Tetragonal GaTiO from first principles

GaTiO was derived from ScTiO (P4/nmm) by replacing Sc by Ga.

How was it computed?
r2SCAN: meta-GGA DFT (our DFT code), gave the structure
HSE06: hybrid DFT (our DFT code), relaxed for itself
PBEsol: plane-wave DFT (VASP), relaxed for itself
MACE-MPA-0: machine-learned potential, relaxed for itself

Computing times, on virtual CPUs of a shared AMD EPYC server
Method | k-points | One run
r2SCAN (our DFT code) | 14×14×6 | 44 s on 1 CPU
r2SCAN (VASP) | 14×14×6 | not given
PBEsol (VASP) | 14×14×6 | not given
OFR2 (VASP) | 14×14×6 | not given
HSE06 (our DFT code) | 11×11×5 | 28 s on 6 CPUs
MACE-MPA-0 | n/a | under 1 s on 1 CPU
PBEsol+DMFT (w2dynamics) | 12×12×6 | not given
One run is the wall time to compute the 6-atom cell from scratch, at fixed geometry with those k-points, plus any analysis of its bands, orbitals and charges, which differs between methods. DMFT's k-points and times are for primitive cells, which can have fewer atoms, and one run covers its bands and all the iterations of its loop.

The cell's proportions changed by 48% as it relaxed. HSE06 tends to make a metal's bands too wide and its moments too large, so a GGA is often nearer to measurement. The density of states is a broadened average over interpolated bands, and can be 20% or more from the value at the Fermi level itself.

Where are the atoms?
{"space_group": "P4/nmm (No. 129, origin choice 1)", "abc_angstrom": [3.683, 3.683, 6.207], "angles": [90, 90, 90], "sites": [["O", "2c", 0, 0.5, 0.0907], ["Ga", "2c", 0.5, 0, 0.2062], ["Ti", "2c", 0, 0.5, 0.3835]]}

What does the calculation predict?
Property | r2SCAN | HSE06 | PBEsol | MACE-MPA-0
Formation energy (eV/atom) | −1.278 | −1.198 | −1.244 | −1.232
Volume per atom (Å³) | 14.03 | 14.08 | 13.61 | 13.28
Bulk modulus (GPa) | n/a | 100 | n/a | n/a
Density of states at E_F (states/eV per atom) | 0.44 | 0.32 | 0.49 | n/a
Shear modulus (GPa) | n/a | 51 | n/a | n/a
Highest phonon at Γ (cm⁻¹) | n/a | 834 | n/a | 644

It has no band gap in r2SCAN, and the states at the Fermi level are mainly Ti d. It has none in HSE06 either. Dynamical mean-field theory (PBEsol+DMFT in w2dynamics; U = 4.6 eV and J = 0.57 eV on Ti d; a static U of 8 eV on O p) describes the paramagnet at 600 K. Such results depend on U and J, and some true Mott insulators stay metals. The paramagnet is a Fermi liquid. It has a mass enhancement of 1.2 and no large unscreened d moment.

What is known of its stability?
At 0 K, rVV10 in our DFT code finds no imaginary vibration at the zone centre, though MACE-MPA-0 finds it unstable against strain.